Relaxed structures: MgLaCu2Ga2

One point defect at a time was put into MgLaCu2Ga2: La-on-Cu antisite; La vacancy; He interstitial. The perfect cell has 24 atoms. Its lattice was held, and the atoms relaxed.

MgLaCu2Ga2 (C2/m), relaxed in r2SCAN (our DFT code):
{"group": "C2/m", "cell": {"a": 7.398, "b": 4.271, "c": 7.152, "beta": 90.0}, "sites": [["Cu", "4i", 0.1666, 0.5, 0.675], ["Ga", "4i", 0.1668, 0.5, 0.2949], ["La", "2a", 0, 0, 0], ["Mg", "2c", 0, 0, 0.5]]}

MgLaCu2Ga2 (started in C2/m), relaxed in PBEsol (our DFT code) (doubtful: it relaxed to a cell whose proportions differ from the given one's by over 8%):
{"group": "P-3m1", "cell": {"a": 4.247, "c": 7.059}, "sites": [["Cu", "2d", "1/3", "2/3", 0.3206], ["Ga", "2d", "1/3", "2/3", 0.7086], ["La", "1a", 0, 0, 0], ["Mg", "1b", 0, 0, 0.5]]}

MgLaCu2Ga2 (started in C2/m), relaxed in LDA (CP2K):
{"group": "P-3m1", "cell": {"a": 4.209, "c": 7.052}, "sites": [["Cu", "2d", "1/3", "2/3", 0.3233], ["Ga", "2d", "1/3", "2/3", 0.711], ["La", "1a", 0, 0, 0], ["Mg", "1b", 0, 0, 0.5]]}

A neutral La-on-Cu antisite in MgLaCu2Ga2 (C2/m), 24-atom cell, relaxed in r2SCAN (our DFT code):
24
Lattice="-4.2711 0 -7.1516 4.2711 0 -7.1516 4.2711 -7.3978 0" pbc="T T T"
Cu 2.104 -1.258 -11.956
Mg 4.271 -7.387 -10.705
Mg 2.141 -3.708 -10.684
Cu 4.271 -2.482 -9.495
Cu 2.133 -6.148 -9.423
Cu 6.409 -6.148 -9.423
Cu 0 -2.487 -9.354
Ga 4.271 -4.959 -9.286
Ga -2.114 -1.226 -9.25
Ga 2.114 -1.226 -9.25
Ga 0 -4.925 -9.135
La 4.271 -7.391 -7.192
La 2.358 -3.602 -7.187
La 6.184 -3.602 -7.187
La 4.271 -0.225 -7.15
La 0 -4.911 -5.926
Ga 2.331 -6.281 -4.941
Ga 6.211 -6.281 -4.941
Ga 4.271 -2.468 -4.929
Ga 0 -2.215 -4.932
Cu 2.167 -1.258 -4.804
Cu 4.271 -4.893 -4.701
Mg 2.13 -3.708 -3.532
Mg 4.271 -7.382 -3.407

A neutral La-on-Cu antisite in MgLaCu2Ga2 (C2/m), 24-atom cell, relaxed in PBEsol (our DFT code) (doubtful: it relaxed to a cell whose proportions differ from the given one's by over 8%):
24
Lattice="-4.2467 0 -7.059 4.2467 0 -7.059 4.2467 -7.3555 0" pbc="T T T"
Cu 2.091 -1.25 -11.822
Mg 4.247 -7.33 -10.571
Mg 2.141 -3.695 -10.555
Cu 2.118 -6.116 -9.257
Cu 6.375 -6.116 -9.257
Cu 4.247 -2.465 -9.347
Cu 0 -2.473 -9.2
Ga 4.247 -4.93 -9.141
Ga -2.102 -1.219 -9.116
Ga 2.102 -1.219 -9.116
Ga 0 -4.897 -9.023
La 4.247 -7.348 -7.095
La 2.341 -3.578 -7.087
La 6.152 -3.578 -7.087
La 4.247 -0.224 -7.055
La 0 -4.887 -5.901
Ga 2.308 -6.239 -4.896
Ga 6.186 -6.239 -4.896
Ga 4.247 -2.453 -4.86
Ga 0 -2.218 -4.89
Cu 2.156 -1.25 -4.763
Cu 4.247 -4.864 -4.671
Mg 2.106 -3.695 -3.496
Mg 4.247 -7.34 -3.371

A neutral La vacancy in MgLaCu2Ga2 (C2/m), 24-atom cell, relaxed in r2SCAN (our DFT code):
{"group": "C2/m", "cell": {"a": 14.303, "b": 8.542, "c": 10.289, "beta": 134.03}, "sites": [["Cu", "4i", 0.0036, 0, 0.6632], ["Cu", "4i", 0.0094, 0.5, 0.3309], ["Cu", "8j", 0.2487, 0.2467, 0.8323], ["Ga", "4i", 0.1836, 0.5, 0.6694], ["Ga", "4i", 0.1905, 0, 0.6667], ["Ga", "8j", 0.0641, 0.2464, 0.8363], ["La", "2b", 0, 0.5, 0], ["La", "4f", 0.25, 0.25, 0.5], ["Mg", "4h", 0, 0.2522, 0.5], ["Mg", "4i", 0.2473, 0, 0.0014]]}

A neutral La vacancy in MgLaCu2Ga2 (C2/m), 24-atom cell, relaxed in PBEsol (our DFT code) (doubtful: it relaxed to a cell whose proportions differ from the given one's by over 8%):
{"group": "C2/m", "cell": {"a": 14.118, "b": 8.493, "c": 10.195, "beta": 133.82}, "sites": [["Cu", "4i", 0.0011, 0, 0.6633], ["Cu", "4i", 0.0118, 0.5, 0.3309], ["Cu", "8j", 0.2491, 0.2531, 0.168], ["Ga", "4i", 0.1885, 0.5, 0.6707], ["Ga", "4i", 0.1912, 0, 0.6664], ["Ga", "8j", 0.0618, 0.2454, 0.8366], ["La", "2b", 0, 0.5, 0], ["La", "4f", 0.25, 0.25, 0.5], ["Mg", "4h", 0, 0.2537, 0.5], ["Mg", "4i", 0.2486, 0, 0.0022]]}

A neutral La vacancy in MgLaCu2Ga2 (C2/m), 24-atom cell, relaxed in LDA (CP2K):
{"group": "C2/m", "cell": {"a": 14.103, "b": 8.419, "c": 10.143, "beta": 134.04}, "sites": [["Cu", "4i", 0.0017, 0, 0.6634], ["Cu", "4i", 0.0094, 0.5, 0.3305], ["Cu", "8j", 0.2496, 0.2467, 0.832], ["Ga", "4i", 0.1904, 0.5, 0.6706], ["Ga", "4i", 0.1919, 0, 0.6662], ["Ga", "8j", 0.0609, 0.2456, 0.8367], ["La", "2b", 0, 0.5, 0], ["La", "4f", 0.25, 0.25, 0.5], ["Mg", "4h", 0, 0.2538, 0.5], ["Mg", "4i", 0.2474, 0, 0.0019]]}

A neutral He interstitial in MgLaCu2Ga2 (C2/m), 24-atom cell, relaxed in r2SCAN (our DFT code):
25
Lattice="-4.2711 0 -7.1516 4.2711 0 -7.1516 4.2711 -7.3978 0" pbc="T T T"
La 2.136 -3.689 -14.291
Ga 2.136 -6.178 -11.884
Mg 2.136 -3.688 -10.699
Mg 0.001 -0.057 -10.718
Cu -0.001 -2.493 -9.468
Cu 4.272 -2.493 -9.468
Cu 2.136 -6.19 -9.316
Ga -0.01 -4.961 -9.272
Ga 4.281 -4.961 -9.272
Ga -2.136 -1.26 -9.239
Ga 2.136 -1.238 -9.248
He 6.407 -6.175 -7.264
La 2.136 -3.703 -7.166
La -0.014 -0.05 -7.139
La 4.285 -0.05 -7.139
Ga 2.136 -6.181 -5.161
Ga -0.003 -2.495 -5.051
Ga 4.274 -2.495 -5.051
Cu -0.002 -4.961 -4.85
Cu 4.273 -4.961 -4.85
Cu 2.136 -1.243 -4.864
Cu -2.136 -1.248 -4.836
Mg 2.136 -3.691 -3.595
Mg -0.001 -0.057 -3.566
Cu 2.136 -6.182 -2.642

A neutral He interstitial in MgLaCu2Ga2 (C2/m), 24-atom cell, relaxed in PBEsol (our DFT code) (doubtful: it relaxed to a cell whose proportions differ from the given one's by over 8%):
25
Lattice="-4.2467 0 -7.059 4.2467 0 -7.059 4.2467 -7.3555 0" pbc="T T T"
La 2.123 -3.681 -14.106
Ga 2.123 -6.143 -11.733
Mg 2.123 -3.66 -10.561
Mg 0.002 -0.063 -10.581
Cu -0.002 -2.479 -9.308
Cu 4.249 -2.479 -9.308
Cu 2.123 -6.156 -9.163
Ga -0.01 -4.933 -9.134
Ga 4.257 -4.933 -9.134
Ga -2.123 -1.254 -9.087
Ga 2.123 -1.23 -9.108
He 6.37 -6.129 -7.161
La 2.123 -3.681 -7.075
La -0.002 -0.045 -7.048
La 4.249 -0.045 -7.048
Ga 2.123 -6.148 -5.118
Ga -0.003 -2.482 -5.011
Ga 4.25 -2.482 -5.011
Cu 0 -4.934 -4.816
Cu 4.247 -4.934 -4.816
Cu -2.123 -1.241 -4.813
Cu 2.123 -1.236 -4.838
Mg 2.123 -3.664 -3.55
Mg -0.002 -0.063 -3.522
Cu 2.123 -6.145 -2.591
